Relaxed structures: Hf3TiNbN5

One point defect at a time was put into Hf3TiNbN5: Nb vacancy; Hf-on-Nb antisite; Hf vacancy (site 1 of 3). The perfect cell has 40 atoms. Its lattice was held, and the atoms relaxed.

Hf3TiNbN5 (R3m), relaxed in r2SCAN:
{"group": "R3m", "cell": {"a": 3.148, "c": 38.515}, "sites": [["Hf", "3a", 0, 0, 0.1995], ["Hf", "3a", 0, 0, 0.6018], ["Hf", "3a", 0, 0, 0.7974], ["N", "3a", 0, 0, 0.0972], ["N", "3a", 0, 0, 0.3015], ["N", "3a", 0, 0, 0.4982], ["N", "3a", 0, 0, 0.7026], ["N", "3a", 0, 0, 0.901], ["Nb", "3a", 0, 0, 0.0026], ["Ti", "3a", 0, 0, 0.3982]]}

Hf3TiNbN5 (R3m), relaxed in PBEsol:
{"group": "R3m", "cell": {"a": 3.128, "c": 38.286}, "sites": [["Hf", "3a", 0, 0, 0.1995], ["Hf", "3a", 0, 0, 0.6019], ["Hf", "3a", 0, 0, 0.7973], ["N", "3a", 0, 0, 0.0967], ["N", "3a", 0, 0, 0.3021], ["N", "3a", 0, 0, 0.4982], ["N", "3a", 0, 0, 0.7024], ["N", "3a", 0, 0, 0.9009], ["Nb", "3a", 0, 0, 0.0026], ["Ti", "3a", 0, 0, 0.3984]]}

Hf3TiNbN5 (R3m), relaxed in r2SCAN+D3(BJ):
{"group": "R3m", "cell": {"a": 3.138, "c": 38.385}, "sites": [["Hf", "3a", 0, 0, 0.2026], ["Hf", "3a", 0, 0, 0.3981], ["Hf", "3a", 0, 0, 0.8005], ["N", "3a", 0, 0, 0.099], ["N", "3a", 0, 0, 0.2974], ["N", "3a", 0, 0, 0.5018], ["N", "3a", 0, 0, 0.6984], ["N", "3a", 0, 0, 0.9029], ["Nb", "3a", 0, 0, 0.9974], ["Ti", "3a", 0, 0, 0.6018]]}

A neutral Nb vacancy in Hf3TiNbN5 (R3m), 40-atom cell, relaxed in r2SCAN:
{"group": "R3m", "cell": {"a": 6.297, "c": 38.515}, "sites": [["Hf", "3a", 0, 0, 0.1999], ["Hf", "3a", 0, 0, 0.6005], ["Hf", "3a", 0, 0, 0.7963], ["Hf", "9b", 0.0007, 0.5003, 0.1997], ["Hf", "9b", 0.0061, 0.503, 0.6038], ["Hf", "9b", 0.1672, 0.3345, 0.1306], ["N", "3a", 0, 0, 0.0967], ["N", "3a", 0, 0, 0.3019], ["N", "3a", 0, 0, 0.4982], ["N", "3a", 0, 0, 0.7018], ["N", "3a", 0, 0, 0.9016], ["N", "9b", 0.0007, 0.5003, 0.4982], ["N", "9b", 0.0049, 0.5025, 0.9015], ["N", "9b", 0.012, 0.506, 0.3013], ["N", "9b", 0.1675, 0.3351, 0.4303], ["N", "9b", 0.1694, 0.3389, 0.0351], ["Nb", "9b", 0.0055, 0.5028, 0.0034], ["Ti", "3a", 0, 0, 0.4005], ["Ti", "9b", 0.172, 0.344, 0.7294]]}

A neutral Nb vacancy in Hf3TiNbN5 (R3m), 40-atom cell, relaxed in PBEsol:
{"group": "R3m", "cell": {"a": 6.257, "c": 38.286}, "sites": [["Hf", "3a", 0, 0, 0.2], ["Hf", "3a", 0, 0, 0.6007], ["Hf", "3a", 0, 0, 0.7963], ["Hf", "9b", 0, 0.5, 0.1998], ["Hf", "9b", 0.0055, 0.5027, 0.6038], ["Hf", "9b", 0.1669, 0.3338, 0.1305], ["N", "3a", 0, 0, 0.0963], ["N", "3a", 0, 0, 0.3025], ["N", "3a", 0, 0, 0.4982], ["N", "3a", 0, 0, 0.702], ["N", "3a", 0, 0, 0.9015], ["N", "9b", 0.0006, 0.5003, 0.4982], ["N", "9b", 0.004, 0.502, 0.9015], ["N", "9b", 0.0102, 0.5051, 0.302], ["N", "9b", 0.1673, 0.3346, 0.4298], ["N", "9b", 0.1693, 0.3386, 0.0349], ["Nb", "9b", 0.0026, 0.5013, 0.0032], ["Ti", "3a", 0, 0, 0.4002], ["Ti", "9b", 0.1719, 0.3439, 0.7296]]}

A neutral Nb vacancy in Hf3TiNbN5 (R3m), 40-atom cell, relaxed in r2SCAN+D3(BJ):
{"group": "R3m", "cell": {"a": 6.275, "c": 38.385}, "sites": [["Hf", "3a", 0, 0, 0.2037], ["Hf", "3a", 0, 0, 0.3994], ["Hf", "3a", 0, 0, 0.8001], ["Hf", "9b", 0.0012, 0.5006, 0.2028], ["Hf", "9b", 0.167, 0.334, 0.1336], ["Hf", "9b", 0.1697, 0.3394, 0.7295], ["N", "3a", 0, 0, 0.0984], ["N", "3a", 0, 0, 0.2983], ["N", "3a", 0, 0, 0.5018], ["N", "3a", 0, 0, 0.6982], ["N", "3a", 0, 0, 0.9033], ["N", "9b", 0.002, 0.501, 0.9032], ["N", "9b", 0.0047, 0.5024, 0.2983], ["N", "9b", 0.1669, 0.3339, 0.8352], ["N", "9b", 0.1691, 0.3381, 0.4318], ["N", "9b", 0.1724, 0.3448, 0.0318], ["Nb", "9b", 0.1698, 0.3397, 0.3299], ["Ti", "3a", 0, 0, 0.5995], ["Ti", "9b", 0.0106, 0.5053, 0.6039]]}

A neutral Hf-on-Nb antisite in Hf3TiNbN5 (R3m), 40-atom cell, relaxed in r2SCAN:
{"group": "R3m", "cell": {"a": 6.297, "c": 38.515}, "sites": [["Hf", "3a", 0, 0, 0.0029], ["Hf", "3a", 0, 0, 0.1997], ["Hf", "3a", 0, 0, 0.6026], ["Hf", "3a", 0, 0, 0.7981], ["Hf", "9b", 0.1669, 0.3337, 0.1305], ["Hf", "9b", 0.1671, 0.3342, 0.9343], ["Hf", "9b", 0.1677, 0.3354, 0.5327], ["N", "3a", 0, 0, 0.0976], ["N", "3a", 0, 0, 0.2991], ["N", "3a", 0, 0, 0.4986], ["N", "3a", 0, 0, 0.7004], ["N", "3a", 0, 0, 0.9012], ["N", "9b", 0.0076, 0.5038, 0.7033], ["N", "9b", 0.1668, 0.3336, 0.4308], ["N", "9b", 0.1679, 0.3359, 0.234], ["N", "9b", 0.168, 0.3361, 0.6354], ["N", "9b", 0.1681, 0.3363, 0.8315], ["Nb", "9b", 0.0226, 0.5113, 0.0024], ["Ti", "3a", 0, 0, 0.3963], ["Ti", "9b", 0.0073, 0.5037, 0.3997]]}

A neutral Hf-on-Nb antisite in Hf3TiNbN5 (R3m), 40-atom cell, relaxed in PBEsol:
{"group": "R3m", "cell": {"a": 6.257, "c": 38.286}, "sites": [["Hf", "3a", 0, 0, 0.003], ["Hf", "3a", 0, 0, 0.1995], ["Hf", "3a", 0, 0, 0.6024], ["Hf", "3a", 0, 0, 0.7976], ["Hf", "9b", 0.0003, 0.5002, 0.7972], ["Hf", "9b", 0.167, 0.334, 0.5328], ["Hf", "9b", 0.1676, 0.3353, 0.9347], ["N", "3a", 0, 0, 0.0968], ["N", "3a", 0, 0, 0.3019], ["N", "3a", 0, 0, 0.4983], ["N", "3a", 0, 0, 0.7021], ["N", "3a", 0, 0, 0.9009], ["N", "9b", 0.0008, 0.5004, 0.097], ["N", "9b", 0.0027, 0.5014, 0.7026], ["N", "9b", 0.167, 0.334, 0.8316], ["N", "9b", 0.1674, 0.3348, 0.234], ["N", "9b", 0.1683, 0.3367, 0.6353], ["Nb", "9b", 0.002, 0.501, 0.0025], ["Ti", "3a", 0, 0, 0.3967], ["Ti", "9b", 0.006, 0.503, 0.3994]]}

A neutral Hf-on-Nb antisite in Hf3TiNbN5 (R3m), 40-atom cell, relaxed in r2SCAN+D3(BJ):
{"group": "R3m", "cell": {"a": 6.275, "c": 38.385}, "sites": [["Hf", "3a", 0, 0, 0.202], ["Hf", "3a", 0, 0, 0.3974], ["Hf", "3a", 0, 0, 0.8003], ["Hf", "3a", 0, 0, 0.9971], ["Hf", "9b", 0.0004, 0.5002, 0.2029], ["Hf", "9b", 0.0008, 0.5004, 0.399], ["Hf", "9b", 0.0021, 0.5011, 0.8006], ["N", "3a", 0, 0, 0.0989], ["N", "3a", 0, 0, 0.2996], ["N", "3a", 0, 0, 0.5014], ["N", "3a", 0, 0, 0.7009], ["N", "3a", 0, 0, 0.9026], ["N", "9b", 0.0002, 0.5001, 0.9027], ["N", "9b", 0.0024, 0.5012, 0.6979], ["N", "9b", 0.0025, 0.5013, 0.0994], ["N", "9b", 0.0029, 0.5015, 0.5019], ["N", "9b", 0.1704, 0.3408, 0.63], ["Nb", "9b", 0.1777, 0.3555, 0.3309], ["Ti", "3a", 0, 0, 0.6035], ["Ti", "9b", 0.1702, 0.3404, 0.9337]]}

A neutral Hf vacancy (site 1 of 3) in Hf3TiNbN5 (R3m), 40-atom cell, relaxed in r2SCAN:
{"group": "R3m", "cell": {"a": 6.297, "c": 38.515}, "sites": [["Hf", "3a", 0, 0, 0.201], ["Hf", "3a", 0, 0, 0.6022], ["Hf", "9b", 0.0022, 0.5011, 0.6016], ["Hf", "9b", 0.1674, 0.3349, 0.1303], ["Hf", "9b", 0.1698, 0.3395, 0.5311], ["N", "3a", 0, 0, 0.098], ["N", "3a", 0, 0, 0.2993], ["N", "3a", 0, 0, 0.4981], ["N", "3a", 0, 0, 0.701], ["N", "3a", 0, 0, 0.9005], ["N", "9b", 0.0031, 0.5016, 0.3018], ["N", "9b", 0.0089, 0.5045, 0.7034], ["N", "9b", 0.0108, 0.5054, 0.0965], ["N", "9b", 0.1689, 0.3377, 0.2336], ["N", "9b", 0.1739, 0.3478, 0.8332], ["Nb", "3a", 0, 0, 0.0021], ["Nb", "9b", 0.021, 0.5105, 0.0028], ["Ti", "3a", 0, 0, 0.396], ["Ti", "9b", 0.013, 0.5065, 0.4006]]}

A neutral Hf vacancy (site 1 of 3) in Hf3TiNbN5 (R3m), 40-atom cell, relaxed in PBEsol:
{"group": "R3m", "cell": {"a": 6.257, "c": 38.286}, "sites": [["Hf", "3a", 0, 0, 0.201], ["Hf", "3a", 0, 0, 0.602], ["Hf", "9b", 0.0009, 0.5005, 0.6016], ["Hf", "9b", 0.1672, 0.3344, 0.1303], ["Hf", "9b", 0.1694, 0.3387, 0.5312], ["N", "3a", 0, 0, 0.0973], ["N", "3a", 0, 0, 0.3009], ["N", "3a", 0, 0, 0.498], ["N", "3a", 0, 0, 0.7014], ["N", "3a", 0, 0, 0.9005], ["N", "9b", 0.0015, 0.5008, 0.3023], ["N", "9b", 0.0075, 0.5037, 0.703], ["N", "9b", 0.0096, 0.5048, 0.0962], ["N", "9b", 0.1688, 0.3375, 0.2337], ["N", "9b", 0.173, 0.346, 0.8328], ["Nb", "3a", 0, 0, 0.0026], ["Nb", "9b", 0.0121, 0.506, 0.0029], ["Ti", "3a", 0, 0, 0.396], ["Ti", "9b", 0.0125, 0.5063, 0.4004]]}

A neutral Hf vacancy (site 1 of 3) in Hf3TiNbN5 (R3m), 40-atom cell, relaxed in r2SCAN+D3(BJ):
{"group": "R3m", "cell": {"a": 6.275, "c": 38.385}, "sites": [["Hf", "3a", 0, 0, 0.3978], ["Hf", "3a", 0, 0, 0.7991], ["Hf", "9b", 0.0014, 0.5007, 0.2031], ["Hf", "9b", 0.0062, 0.5031, 0.8022], ["Hf", "9b", 0.1678, 0.3356, 0.7318], ["N", "3a", 0, 0, 0.0995], ["N", "3a", 0, 0, 0.2989], ["N", "3a", 0, 0, 0.502], ["N", "3a", 0, 0, 0.7006], ["N", "3a", 0, 0, 0.9022], ["N", "9b", 0.0044, 0.5022, 0.0997], ["N", "9b", 0.0138, 0.5069, 0.5003], ["N", "9b", 0.1683, 0.3365, 0.0314], ["N", "9b", 0.1712, 0.3424, 0.6299], ["N", "9b", 0.1717, 0.3435, 0.2369], ["Nb", "3a", 0, 0, 0.9979], ["Nb", "9b", 0.1767, 0.3535, 0.3305], ["Ti", "3a", 0, 0, 0.604], ["Ti", "9b", 0.1731, 0.3462, 0.9327]]}
